Relaxed structures: MgRh2NiC

In MgRh2NiC, every Mg atom was replaced by Al, Zn or In. Each began in the structure of MgRh2NiC, and the atoms and the lattice relaxed within its symmetry.

MgRh2NiC (P4/mmm), relaxed in LDA (VASP):
{"group": "P4/mmm", "cell": {"a": 3.994, "c": 3.733}, "sites": [["C", "1d", 0.5, 0.5, 0.5], ["Mg", "1a", 0, 0, 0], ["Ni", "1c", 0.5, 0.5, 0], ["Rh", "2e", 0, 0.5, 0.5]]}

MgRh2NiC (P4/mmm), relaxed in SCAN+rVV10 (VASP):
{"group": "P4/mmm", "cell": {"a": 4.019, "c": 3.756}, "sites": [["C", "1d", 0.5, 0.5, 0.5], ["Mg", "1a", 0, 0, 0], ["Ni", "1c", 0.5, 0.5, 0], ["Rh", "2e", 0, 0.5, 0.5]]}

MgRh2NiC (P4/mmm), relaxed in HISS (our DFT code):
{"group": "P4/mmm", "cell": {"a": 3.997, "c": 3.759}, "sites": [["C", "1d", 0.5, 0.5, 0.5], ["Mg", "1a", 0, 0, 0], ["Ni", "1c", 0.5, 0.5, 0], ["Rh", "2e", 0, 0.5, 0.5]]}

MgRh2NiC (P4/mmm), relaxed in vdW-DF-cx (SIESTA):
{"group": "P4/mmm", "cell": {"a": 4.046, "c": 3.785}, "sites": [["C", "1d", 0.5, 0.5, 0.5], ["Mg", "1a", 0, 0, 0], ["Ni", "1c", 0.5, 0.5, 0], ["Rh", "2e", 0, 0.5, 0.5]]}

AlRh2NiC (P4/mmm), unstable to distortion according to a learned potential, relaxed in PBEsol (our DFT code):
{"group": "P4/mmm", "cell": {"a": 3.99, "c": 3.743}, "sites": [["Al", "1a", 0, 0, 0], ["C", "1d", 0.5, 0.5, 0.5], ["Ni", "1c", 0.5, 0.5, 0], ["Rh", "2e", 0, 0.5, 0.5]]}

AlRh2NiC (P4/mmm), unstable to distortion according to a learned potential, relaxed in LDA (VASP):
{"group": "P4/mmm", "cell": {"a": 3.966, "c": 3.72}, "sites": [["Al", "1a", 0, 0, 0], ["C", "1d", 0.5, 0.5, 0.5], ["Ni", "1c", 0.5, 0.5, 0], ["Rh", "2e", 0, 0.5, 0.5]]}

AlRh2NiC (P4/mmm), unstable to distortion according to a learned potential, relaxed in SCAN+rVV10 (VASP):
{"group": "P4/mmm", "cell": {"a": 3.985, "c": 3.742}, "sites": [["Al", "1a", 0, 0, 0], ["C", "1d", 0.5, 0.5, 0.5], ["Ni", "1c", 0.5, 0.5, 0], ["Rh", "2e", 0, 0.5, 0.5]]}

AlRh2NiC (P4/mmm), unstable to distortion according to a learned potential, relaxed in HSE06 (our DFT code):
{"group": "P4/mmm", "cell": {"a": 3.968, "c": 3.777}, "sites": [["Al", "1a", 0, 0, 0], ["C", "1d", 0.5, 0.5, 0.5], ["Ni", "1c", 0.5, 0.5, 0], ["Rh", "2e", 0, 0.5, 0.5]]}

AlRh2NiC (P4/mmm), unstable to distortion according to a learned potential, relaxed in HISS (our DFT code):
{"group": "P4/mmm", "cell": {"a": 3.946, "c": 3.776}, "sites": [["Al", "1a", 0, 0, 0], ["C", "1d", 0.5, 0.5, 0.5], ["Ni", "1c", 0.5, 0.5, 0], ["Rh", "2e", 0, 0.5, 0.5]]}

AlRh2NiC (P4/mmm), unstable to distortion according to a learned potential, relaxed in vdW-DF-cx (SIESTA):
{"group": "P4/mmm", "cell": {"a": 4.021, "c": 3.751}, "sites": [["Al", "1a", 0, 0, 0], ["C", "1d", 0.5, 0.5, 0.5], ["Ni", "1c", 0.5, 0.5, 0], ["Rh", "2e", 0, 0.5, 0.5]]}

ZnRh2NiC (P4/mmm), unstable to distortion according to a learned potential, relaxed in PBEsol (our DFT code):
{"group": "P4/mmm", "cell": {"a": 3.989, "c": 3.711}, "sites": [["C", "1d", 0.5, 0.5, 0.5], ["Ni", "1c", 0.5, 0.5, 0], ["Rh", "2e", 0, 0.5, 0.5], ["Zn", "1a", 0, 0, 0]]}

ZnRh2NiC (P4/mmm), unstable to distortion according to a learned potential, relaxed in LDA (VASP):
{"group": "P4/mmm", "cell": {"a": 3.964, "c": 3.683}, "sites": [["C", "1d", 0.5, 0.5, 0.5], ["Ni", "1c", 0.5, 0.5, 0], ["Rh", "2e", 0, 0.5, 0.5], ["Zn", "1a", 0, 0, 0]]}

ZnRh2NiC (P4/mmm), unstable to distortion according to a learned potential, relaxed in SCAN+rVV10 (VASP):
{"group": "P4/mmm", "cell": {"a": 3.99, "c": 3.713}, "sites": [["C", "1d", 0.5, 0.5, 0.5], ["Ni", "1c", 0.5, 0.5, 0], ["Rh", "2e", 0, 0.5, 0.5], ["Zn", "1a", 0, 0, 0]]}

ZnRh2NiC (P4/mmm), unstable to distortion according to a learned potential, relaxed in HSE06 (our DFT code):
{"group": "P4/mmm", "cell": {"a": 3.991, "c": 3.726}, "sites": [["C", "1d", 0.5, 0.5, 0.5], ["Ni", "1c", 0.5, 0.5, 0], ["Rh", "2e", 0, 0.5, 0.5], ["Zn", "1a", 0, 0, 0]]}

ZnRh2NiC (P4/mmm), unstable to distortion according to a learned potential, relaxed in HISS (our DFT code):
{"group": "P4/mmm", "cell": {"a": 3.972, "c": 3.714}, "sites": [["C", "1d", 0.5, 0.5, 0.5], ["Ni", "1c", 0.5, 0.5, 0], ["Rh", "2e", 0, 0.5, 0.5], ["Zn", "1a", 0, 0, 0]]}

ZnRh2NiC (P4/mmm), unstable to distortion according to a learned potential, relaxed in vdW-DF-cx (SIESTA):
{"group": "P4/mmm", "cell": {"a": 4.007, "c": 3.73}, "sites": [["C", "1d", 0.5, 0.5, 0.5], ["Ni", "1c", 0.5, 0.5, 0], ["Rh", "2e", 0, 0.5, 0.5], ["Zn", "1a", 0, 0, 0]]}

InRh2NiC (P4/mmm), relaxed in LDA (VASP):
{"group": "P4/mmm", "cell": {"a": 4.022, "c": 3.848}, "sites": [["C", "1d", 0.5, 0.5, 0.5], ["In", "1a", 0, 0, 0], ["Ni", "1c", 0.5, 0.5, 0], ["Rh", "2e", 0, 0.5, 0.5]]}

InRh2NiC (P4/mmm), relaxed in SCAN+rVV10 (VASP):
{"group": "P4/mmm", "cell": {"a": 4.049, "c": 3.878}, "sites": [["C", "1d", 0.5, 0.5, 0.5], ["In", "1a", 0, 0, 0], ["Ni", "1c", 0.5, 0.5, 0], ["Rh", "2e", 0, 0.5, 0.5]]}

InRh2NiC (P4/mmm), relaxed in HISS (our DFT code):
{"group": "P4/mmm", "cell": {"a": 4.001, "c": 3.93}, "sites": [["C", "1d", 0.5, 0.5, 0.5], ["In", "1a", 0, 0, 0], ["Ni", "1c", 0.5, 0.5, 0], ["Rh", "2e", 0, 0.5, 0.5]]}

InRh2NiC (P4/mmm), relaxed in vdW-DF-cx (SIESTA):
{"group": "P4/mmm", "cell": {"a": 4.083, "c": 3.879}, "sites": [["C", "1d", 0.5, 0.5, 0.5], ["In", "1a", 0, 0, 0], ["Ni", "1c", 0.5, 0.5, 0], ["Rh", "2e", 0, 0.5, 0.5]]}

InRh2NiC (P4/mmm), held on the lattice of MgRh2NiC, spin-polarized, relaxed in r2SCAN (our DFT code):
{"group": "P4/mmm", "cell": {"a": 4.045, "c": 3.763}, "sites": [["C", "1d", 0.5, 0.5, 0.5], ["In", "1a", 0, 0, 0], ["Ni", "1c", 0.5, 0.5, 0], ["Rh", "2e", 0, 0.5, 0.5]]}

InRh2NiC (P4/mmm), held on the lattice of MgRh2NiC, spin-polarized, relaxed in PBEsol (our DFT code):
{"group": "P4/mmm", "cell": {"a": 4.02, "c": 3.763}, "sites": [["C", "1d", 0.5, 0.5, 0.5], ["In", "1a", 0, 0, 0], ["Ni", "1c", 0.5, 0.5, 0], ["Rh", "2e", 0, 0.5, 0.5]]}

InRh2NiC (P4/mmm), held on the lattice of MgRh2NiC, spin-polarized, relaxed in LDA (VASP):
{"group": "P4/mmm", "cell": {"a": 3.994, "c": 3.733}, "sites": [["C", "1d", 0.5, 0.5, 0.5], ["In", "1a", 0, 0, 0], ["Ni", "1c", 0.5, 0.5, 0], ["Rh", "2e", 0, 0.5, 0.5]]}

InRh2NiC (P4/mmm), held on the lattice of MgRh2NiC, spin-polarized, relaxed in SCAN+rVV10 (VASP):
{"group": "P4/mmm", "cell": {"a": 4.019, "c": 3.755}, "sites": [["C", "1d", 0.5, 0.5, 0.5], ["In", "1a", 0, 0, 0], ["Ni", "1c", 0.5, 0.5, 0], ["Rh", "2e", 0, 0.5, 0.5]]}

InRh2NiC (P4/mmm), held on the lattice of MgRh2NiC, spin-polarized, relaxed in vdW-DF-cx (SIESTA):
{"group": "P4/mmm", "cell": {"a": 4.046, "c": 3.785}, "sites": [["C", "1d", 0.5, 0.5, 0.5], ["In", "1a", 0, 0, 0], ["Ni", "1c", 0.5, 0.5, 0], ["Rh", "2e", 0, 0.5, 0.5]]}
